Pd12AlCd3 (Im-3m)

This crystal was derived from Pd3In (Pm-3m) by replacing In by Cd, then replacing 25% of the Cd by Al in an ordered pattern.

The geometry is from r2SCAN (VASP, 450 eV cutoff) under symmetry constraints. Values from PBEsol (VASP) and the machine-learned potential PET-OMat-S follow a separate relaxation.

Computing times, on virtual CPUs of a shared Intel Xeon server
Method | k-points | One run
r2SCAN (VASP) | 5×5×5 | 4.2 min on 1 CPU
PBEsol (VASP) | 5×5×5 | 2.2 min on 1 CPU
LAK (VASP) | 5×5×5 | 8.1 min on 1 CPU
mBEEF (VASP) | 5×5×5 | 2.8 min on 2 CPUs
PET-OMat-S | n/a | under 1 s on 1 CPU
One run is the wall time to compute the 16-atom cell from scratch, at fixed geometry with those k-points, plus any analysis of its bands, orbitals and charges, which differs between methods.

The density of states is a broadened average over interpolated bands, and can be 20% or more from the value at the Fermi level itself.

Formation energy (eV/atom): r2SCAN gives −0.346, PBEsol gives −0.324, PET-OMat-S gives −0.335
Volume per atom (Å³): r2SCAN gives 15.62, PBEsol gives 15.20, PET-OMat-S gives 16.00
Bulk modulus (GPa): PET-OMat-S gives 138
Density of states within 0.4 eV of E_F (states/eV per atom): r2SCAN gives 0.82, PBEsol gives 0.86

It has no band gap in r2SCAN, and the states at the Fermi level are mainly Pd d.

At 0 K, PET-OMat-S finds no imaginary vibration at the zone centre. Its r2SCAN energy of mixing from Pd3Cd and Pd3Al in the Pm-3m structure is +7 meV/atom.

The crystal is cubic (Im-3m). Its primitive cell in fractional coordinates:
a, b, c = 6.872, 6.872, 6.872 Å; α, β, γ = 70.53°, 70.53°, 109.47°
Pd 0.2458 0 0.2458
Pd 0.2458 0.4916 0.7542
Pd 0.7542 0 0.7542
Pd 0.7542 0.5084 0.2458
Pd 0.2458 0.7542 0
Pd 0.2458 0.2458 0.5084
Pd 0.7542 0.7542 0.4916
Pd 0.7542 0.2458 0
Pd 0.4916 0.2458 0.7542
Pd 0.5084 0.7542 0.2458
Pd 0 0.2458 0.2458
Pd 0 0.7542 0.7542
Al 0 0 0
Cd 0 0.5 0.5
Cd 0.5 0 0.5
Cd 0.5 0.5 0